Relaxed structures: Hf3Ti2Se6Te4

In Hf3Ti2Se6Te4, every Ti atom was replaced by V, Zr or Sn. Each began in the structure of Hf3Ti2Se6Te4, and the atoms and the lattice relaxed within its symmetry.

Hf3Sn2Se6Te4 (P3m1), held on the lattice of Hf3Ti2Se6Te4, relaxed in PBE+D3(BJ) (GPAW):
{"group": "P3m1", "cell": {"a": 3.692, "c": 31.254}, "sites": [["Hf", "1a", 0, 0, 0.0015], ["Hf", "1a", 0, 0, 0.3935], ["Hf", "1a", 0, 0, 0.8009], ["Se", "1b", "1/3", "2/3", 0.0526], ["Se", "1b", "1/3", "2/3", 0.2578], ["Se", "1b", "1/3", "2/3", 0.4448], ["Se", "1c", "2/3", "1/3", 0.3427], ["Se", "1c", "2/3", "1/3", 0.7509], ["Se", "1c", "2/3", "1/3", 0.9505], ["Sn", "1a", 0, 0, 0.206], ["Sn", "1a", 0, 0, 0.5978], ["Te", "1b", "1/3", "2/3", 0.6612], ["Te", "1b", "1/3", "2/3", 0.8616], ["Te", "1c", "2/3", "1/3", 0.1437], ["Te", "1c", "2/3", "1/3", 0.5345]]}
